Relaxed structures: TaSi2

Films of TaSi2 with (0001) faces were cut to different thicknesses. Each has the bulk's composition, and bare surfaces. The in-plane lattice was held at the bulk's, and all atoms relaxed.

The (0001) surface of TaSi2 (P6222), 6.6 Å film, relaxed in PBE:
9
Lattice="4.8068 0 0 -2.4034 4.1628 0 0 0 17.3962" pbc="T T F"
Si 3.558 0.689 6.424
Si -1.154 3.474 6.424
Ta 1.202 2.081 6.582
Si 1.124 0.649 8.698
Ta -1.202 2.081 8.698
Si 1.28 3.514 8.698
Ta 2.403 0 10.814
Si 0.028 1.426 10.973
Si 2.375 2.737 10.973

The (0001) surface of TaSi2 (P6222), 8.8 Å film, relaxed in PBE:
12
Lattice="4.8068 0 0 -2.4034 4.1628 0 0 0 19.5944" pbc="T T F"
Si 3.551 0.713 6.415
Si -1.148 3.45 6.415
Ta 1.202 2.081 6.563
Si 1.132 0.673 8.678
Ta -1.202 2.081 8.722
Si 1.271 3.49 8.678
Ta 2.403 0 10.872
Si 0.016 1.317 10.916
Si 2.387 2.846 10.916
Ta 1.202 2.081 13.032
Si 3.562 0.731 13.18
Si -1.158 3.432 13.18

The (0001) surface of TaSi2 (P6222), 11.0 Å film, relaxed in PBE:
15
Lattice="4.8068 0 0 -2.4034 4.1628 0 0 0 21.7925" pbc="T T F"
Si 3.558 0.721 6.399
Si -1.154 3.442 6.399
Ta 1.202 2.081 6.57
Si 1.132 0.655 8.671
Ta -1.202 2.081 8.705
Si 1.272 3.508 8.671
Ta 2.403 0 10.896
Si 0 1.336 10.896
Si 2.403 2.827 10.896
Si 3.675 0.655 13.121
Ta 1.202 2.081 13.087
Si -1.272 3.508 13.121
Ta -1.202 2.081 15.222
Si 1.249 0.721 15.394
Si 1.154 3.442 15.394

The (0001) surface of TaSi2 (P6222), 13.2 Å film, relaxed in PBE:
18
Lattice="4.8068 0 0 -2.4034 4.1628 0 0 0 23.9906" pbc="T T F"
Si 3.55 0.713 6.399
Si -1.147 3.45 6.399
Ta 1.202 2.081 6.574
Si 1.132 0.651 8.669
Ta -1.202 2.081 8.706
Si 1.271 3.512 8.669
Ta 2.403 0 10.889
Si 0.01 1.332 10.892
Si 2.393 2.831 10.892
Si 3.648 0.657 13.098
Ta 1.202 2.081 13.101
Si -1.245 3.506 13.098
Si 1.13 0.655 15.322
Ta -1.202 2.081 15.284
Si 1.273 3.508 15.322
Ta 2.403 0 17.417
Si 0.011 1.445 17.592
Si 2.393 2.718 17.592
